Trigonal Ba4RhAg3 from first principles

This crystal was built from Ca4RhAg3 (R-3m) by replacing Ca by Ba.

How was it computed?
Structure relaxed by r2SCAN in our DFT code. Relaxed separately: the hybrid HSE06 (our DFT code), PBEsol (our DFT code) and the machine-learned potential PET-MAD-S 1.6.

Computing times, on virtual CPUs of a shared AMD EPYC server
Method | k-points | One run
r2SCAN (our DFT code) | 9×9×9 | 2 min on 1 CPU
PBEsol (our DFT code) | 9×9×9 | 92 s on 1 CPU
LAK (VASP) | 9×9×9 | not given
mBEEF (VASP) | 9×9×9 | not given
HSE06 (our DFT code) | 7×7×7 | 37 s on 16 CPUs
PET-MAD-S 1.6 | n/a | under 1 s on 1 CPU
One run is the wall time to compute the 8-atom cell from scratch, at fixed geometry with those k-points, plus any analysis of its bands, orbitals and charges, which differs between methods.

HSE06 tends to make a metal's bands too wide and its moments too large, so a GGA is often nearer to measurement. The density of states is a broadened average over interpolated bands, and can be 20% or more from the value at the Fermi level itself.

Where are the atoms?
The crystal is trigonal (R-3m). Its primitive cell in POSCAR format:
Ba4RhAg3
1.0
-5.6775 0 0
2.8388 -4.9169 0
2.8388 1.639 9.0656
Ba Rh Ag
4 1 3
Direct
0.233 0.1165 0.3495
0.767 0.8835 0.6505
0.737 0.3685 0.1054
0.263 0.6315 0.8946
0 0 0
0 0.5 0.5
0.4904 0.2452 0.7355
0.5096 0.7548 0.2645

What is known of its stability?
At 0 K, PBEsol finds no imaginary vibration at the zone centre.

What does the calculation predict?
Property | r2SCAN | HSE06 | PBEsol | PET-MAD-S 1.6
Formation energy (eV/atom) | −0.206 | −0.208 | −0.163 | −0.239
Volume per atom (Å³) | 31.63 | 32.61 | 29.72 | 31.38
Bulk modulus (GPa) | 30 | 25 | 33 | 33
Density of states at E_F (states/eV per atom) | 0.57 | 0.52 | 0.56 | n/a
Shear modulus (GPa) | 10 | 9 | 11 | 11
Debye temperature from elasticity (K) | 132 | 123 | 140 | 137
Highest phonon at Γ (cm⁻¹) | n/a | n/a | 100 | 98

It has no band gap in r2SCAN. It has none in HSE06 either.